Monoclinic MgSc5Cu4Ni2 from first principles

MgSc5Cu4Ni2 was modelled from MgSc5Cu6 (Immm) by replacing 33.3% of the Cu by Ni in an ordered pattern.

How was it computed?
The geometry is from r2SCAN (our DFT code, 500 eV cutoff) under symmetry constraints. Values from the hybrid HSE06 (our DFT code) and PBEsol (our DFT code) follow a separate relaxation.

Computing times, on virtual CPUs of a shared AMD EPYC server
Method | k-points | One run
r2SCAN (our DFT code) | 7×7×7 | 2.3 min on 2 CPUs
r2SCAN (VASP) | 7×7×7 | not given
PBEsol (our DFT code) | 7×7×7 | 2.7 min on 1 CPU
r2SCAN+rVV10 (our DFT code) | 7×7×7 | 98 s on 2 CPUs
HSEsol (our DFT code) | 7×7×7 | 1.8 min on 16 CPUs
HSE06 (our DFT code) | 7×7×7 | 94 s on 16 CPUs
One run is the wall time to compute the 12-atom cell from scratch, at fixed geometry with those k-points, plus any analysis of its bands, orbitals and charges, which differs between methods.

The properties listed below are for a state with no moment on Ni. HSE06 tends to make a metal's bands too wide and its moments too large, so a GGA is often nearer to measurement. The density of states is a broadened average over interpolated bands, and can be 20% or more from the value at the Fermi level itself.

Where are the atoms?
The crystal is monoclinic (Cm). Its primitive cell in fractional coordinates:
a, b, c = 4.517, 6.396, 7.786 Å; α, β, γ = 113.89°, 106.86°, 90°
Mg 0.9995 0.5013 0.999
Sc 0.998 0.9958 0.9959
Sc 0.6613 0.6657 0.3227
Sc 0.3409 0.3384 0.6819
Sc 0.3329 0.8346 0.6658
Sc 0.6692 0.1628 0.3385
Ni 0.4996 0.7724 0.9991
Ni 0.8262 0.0655 0.6524
Cu 0.5015 0.2401 0.003
Cu 0.1704 0.9276 0.3408
Cu 0.8295 0.5843 0.6591
Cu 0.1709 0.4118 0.3419

What does the calculation predict?
Formation energy (eV/atom): r2SCAN gives −0.310, HSE06 gives −0.313, PBEsol gives −0.309
Volume per atom (Å³): r2SCAN gives 16.25, HSE06 gives 16.61, PBEsol gives 15.89
Density of states within 0.4 eV of E_F (states/eV per atom): r2SCAN gives 0.64, HSE06 gives 0.53, PBEsol gives 0.68

It has no band gap in r2SCAN. It has none in HSEsol or HSE06 either.

What is known of its stability?
At 0 K, the machine-learned potential PET-OMat-S finds no imaginary vibration in a supercell of 48 atoms.